Relaxed structures: TiMo

In TiMo, every Ti atom was replaced by Al, Hf or Ta. Each began in the structure of TiMo, and the atoms and the lattice relaxed within its symmetry.

HfMo (Cmmm), relaxed in PBE (GPAW):
{"group": "Cmmm", "cell": {"a": 3.361, "b": 4.905, "c": 4.472}, "sites": [["Hf", "2c", 0, 0.5, 0.5], ["Mo", "2a", 0, 0, 0]]}

AlMo (Cmmm), held on the lattice of TiMo, relaxed in PBE (GPAW):
{"group": "Cmmm", "cell": {"a": 3.178, "b": 4.663, "c": 4.304}, "sites": [["Al", "2c", 0, 0.5, 0.5], ["Mo", "2a", 0, 0, 0]]}
